Computed properties of Lu2Al2GaN5 (R-3m)

This crystal was built from Sc2In2GaN5 (R-3m; itself made from ScN by substitution) by replacing Sc by Lu, then replacing In by Al.

Structure relaxed by r2SCAN in a DFT program. Relaxed separately: the hybrid HSE06 and PBEsol.

Computing times, on virtual CPUs of a shared AMD EPYC server
Method | k-points | One run
r2SCAN | 9×9×9 | 59 s on 1 CPU
PBEsol | 9×9×9 | 41 s on 1 CPU
PBE0 | 5×5×5 | 28 s on 2 CPUs
HSE06 | 5×5×5 | 28 s on 2 CPUs
One run is the wall time to compute the 10-atom cell from scratch, at fixed geometry with those k-points, plus any analysis of its bands, orbitals and charges, which differs between methods. Semilocal runs correct the energies, forces and stresses of PBE0 and HSE06 for a coarse k-mesh, and a single run's time leaves them out.

The HSE06 k-mesh is coarse, which can put its gap about 0.05 eV off.

The crystal is trigonal (R-3m). Its primitive cell in JSON:
{"lattice_angstrom": [[-3.1153, 0.0, 0.0], [1.5577, -2.6979, 0.0], [1.5577, 0.8993, 12.5265]], "species": ["N", "N", "N", "N", "N", "Lu", "Lu", "Ga", "Al", "Al"], "fractional": [[0.0, 0.5, 0.5], [0.7876, 0.8938, 0.6814], [0.604, 0.302, 0.906], [0.396, 0.698, 0.094], [0.2124, 0.1062, 0.3186], [0.1965, 0.5982, 0.7947], [0.8035, 0.4018, 0.2053], [0.0, 0.0, 0.0], [0.6052, 0.8026, 0.4078], [0.3948, 0.1974, 0.5922]]}

Property | r2SCAN | HSE06 | PBEsol
Band gap (eV) | 1.47 | 2.17 | 0.95
Formation energy (eV/atom) | −1.263 | −1.120 | −1.183
Volume per atom (Å³) | 10.53 | 10.53 | 10.46
Mean static permittivity | 37.6 | n/a | 38.0

In r2SCAN the gap is indirect; the valence edge is mainly N p; the conduction edge is mainly Lu d. PBE0 typically makes a semiconductor's gap 0.5 eV too wide. The hybrid PBE0 in a DFT program disagrees on the band gap, giving 2.90 eV.

At 0 K, r2SCAN finds no imaginary vibration at the zone centre.